Relaxed structures: GeSi9

In GeSi9, every Ge atom was replaced by C or Sn. Each began in the structure of GeSi9, and the atoms and the lattice relaxed within its symmetry.

GeSi9 (R3m), relaxed in r2SCAN:
{"group": "R3m", "cell": {"a": 3.864, "c": 47.31}, "sites": [["Ge", "3a", 0, 0, 0.85], ["Si", "3a", 0, 0, 0.0498], ["Si", "3a", 0, 0, 0.0997], ["Si", "3a", 0, 0, 0.2505], ["Si", "3a", 0, 0, 0.3003], ["Si", "3a", 0, 0, 0.4495], ["Si", "3a", 0, 0, 0.4992], ["Si", "3a", 0, 0, 0.6502], ["Si", "3a", 0, 0, 0.7], ["Si", "3a", 0, 0, 0.9008]]}

GeSi9 (R3m), relaxed in HSE06:
{"group": "R3m", "cell": {"a": 3.862, "c": 47.288}, "sites": [["Ge", "3a", 0, 0, 0.85], ["Si", "3a", 0, 0, 0.0498], ["Si", "3a", 0, 0, 0.0996], ["Si", "3a", 0, 0, 0.2505], ["Si", "3a", 0, 0, 0.3004], ["Si", "3a", 0, 0, 0.4494], ["Si", "3a", 0, 0, 0.4991], ["Si", "3a", 0, 0, 0.6502], ["Si", "3a", 0, 0, 0.7], ["Si", "3a", 0, 0, 0.9008]]}

GeSi9 (R3m), relaxed in HSEsol:
{"group": "R3m", "cell": {"a": 3.844, "c": 47.063}, "sites": [["Ge", "3a", 0, 0, 0.85], ["Si", "3a", 0, 0, 0.0498], ["Si", "3a", 0, 0, 0.0997], ["Si", "3a", 0, 0, 0.2505], ["Si", "3a", 0, 0, 0.3003], ["Si", "3a", 0, 0, 0.4495], ["Si", "3a", 0, 0, 0.4992], ["Si", "3a", 0, 0, 0.6502], ["Si", "3a", 0, 0, 0.7], ["Si", "3a", 0, 0, 0.9007]]}

CSi9 (R3m), relaxed in r2SCAN:
{"group": "R3m", "cell": {"a": 3.713, "c": 45.775}, "sites": [["C", "3a", 0, 0, 0.1486], ["Si", "3a", 0, 0, 0.1069], ["Si", "3a", 0, 0, 0.3002], ["Si", "3a", 0, 0, 0.3515], ["Si", "3a", 0, 0, 0.4942], ["Si", "3a", 0, 0, 0.5454], ["Si", "3a", 0, 0, 0.7033], ["Si", "3a", 0, 0, 0.7545], ["Si", "3a", 0, 0, 0.8971], ["Si", "3a", 0, 0, 0.9484]]}

CSi9 (R3m), relaxed in HSE06:
{"group": "R3m", "cell": {"a": 3.704, "c": 45.747}, "sites": [["C", "3a", 0, 0, 0.8514], ["Si", "3a", 0, 0, 0.0516], ["Si", "3a", 0, 0, 0.103], ["Si", "3a", 0, 0, 0.2454], ["Si", "3a", 0, 0, 0.2967], ["Si", "3a", 0, 0, 0.4547], ["Si", "3a", 0, 0, 0.5059], ["Si", "3a", 0, 0, 0.6485], ["Si", "3a", 0, 0, 0.6998], ["Si", "3a", 0, 0, 0.8931]]}

CSi9 (R3m), relaxed in HSEsol:
{"group": "R3m", "cell": {"a": 3.685, "c": 45.591}, "sites": [["C", "3a", 0, 0, 0.8513], ["Si", "3a", 0, 0, 0.0517], ["Si", "3a", 0, 0, 0.103], ["Si", "3a", 0, 0, 0.2454], ["Si", "3a", 0, 0, 0.2966], ["Si", "3a", 0, 0, 0.4548], ["Si", "3a", 0, 0, 0.5059], ["Si", "3a", 0, 0, 0.6485], ["Si", "3a", 0, 0, 0.6998], ["Si", "3a", 0, 0, 0.893]]}

SnSi9 (R3m), relaxed in r2SCAN:
{"group": "R3m", "cell": {"a": 3.924, "c": 48.253}, "sites": [["Si", "3a", 0, 0, 0.049], ["Si", "3a", 0, 0, 0.0979], ["Si", "3a", 0, 0, 0.2531], ["Si", "3a", 0, 0, 0.302], ["Si", "3a", 0, 0, 0.4469], ["Si", "3a", 0, 0, 0.4954], ["Si", "3a", 0, 0, 0.6511], ["Si", "3a", 0, 0, 0.7], ["Si", "3a", 0, 0, 0.9042], ["Sn", "3a", 0, 0, 0.8504]]}

SnSi9 (R3m), relaxed in HSE06:
{"group": "R3m", "cell": {"a": 3.921, "c": 48.195}, "sites": [["Si", "3a", 0, 0, 0.049], ["Si", "3a", 0, 0, 0.098], ["Si", "3a", 0, 0, 0.253], ["Si", "3a", 0, 0, 0.302], ["Si", "3a", 0, 0, 0.447], ["Si", "3a", 0, 0, 0.4955], ["Si", "3a", 0, 0, 0.651], ["Si", "3a", 0, 0, 0.7], ["Si", "3a", 0, 0, 0.9041], ["Sn", "3a", 0, 0, 0.8504]]}

SnSi9 (R3m), relaxed in HSEsol:
{"group": "R3m", "cell": {"a": 3.902, "c": 47.951}, "sites": [["Si", "3a", 0, 0, 0.049], ["Si", "3a", 0, 0, 0.098], ["Si", "3a", 0, 0, 0.253], ["Si", "3a", 0, 0, 0.302], ["Si", "3a", 0, 0, 0.447], ["Si", "3a", 0, 0, 0.4956], ["Si", "3a", 0, 0, 0.651], ["Si", "3a", 0, 0, 0.7], ["Si", "3a", 0, 0, 0.904], ["Sn", "3a", 0, 0, 0.8504]]}

SnSi9 (R3m), held on the lattice of GeSi9, relaxed in r2SCAN:
{"group": "R3m", "cell": {"a": 3.865, "c": 47.294}, "sites": [["Si", "3a", 0, 0, 0.0956], ["Si", "3a", 0, 0, 0.3], ["Si", "3a", 0, 0, 0.349], ["Si", "3a", 0, 0, 0.5047], ["Si", "3a", 0, 0, 0.5533], ["Si", "3a", 0, 0, 0.6978], ["Si", "3a", 0, 0, 0.7469], ["Si", "3a", 0, 0, 0.9021], ["Si", "3a", 0, 0, 0.9512], ["Sn", "3a", 0, 0, 0.1493]]}

SnSi9 (R3m), held on the lattice of GeSi9, relaxed in HSE06:
{"group": "R3m", "cell": {"a": 3.863, "c": 47.274}, "sites": [["Si", "3a", 0, 0, 0.0489], ["Si", "3a", 0, 0, 0.098], ["Si", "3a", 0, 0, 0.253], ["Si", "3a", 0, 0, 0.3021], ["Si", "3a", 0, 0, 0.4468], ["Si", "3a", 0, 0, 0.4954], ["Si", "3a", 0, 0, 0.651], ["Si", "3a", 0, 0, 0.7], ["Si", "3a", 0, 0, 0.9043], ["Sn", "3a", 0, 0, 0.8506]]}

SnSi9 (R3m), held on the lattice of GeSi9, relaxed in HSEsol:
{"group": "R3m", "cell": {"a": 3.845, "c": 47.048}, "sites": [["Si", "3a", 0, 0, 0.0958], ["Si", "3a", 0, 0, 0.3], ["Si", "3a", 0, 0, 0.3491], ["Si", "3a", 0, 0, 0.5046], ["Si", "3a", 0, 0, 0.5532], ["Si", "3a", 0, 0, 0.6979], ["Si", "3a", 0, 0, 0.747], ["Si", "3a", 0, 0, 0.902], ["Si", "3a", 0, 0, 0.9511], ["Sn", "3a", 0, 0, 0.1493]]}
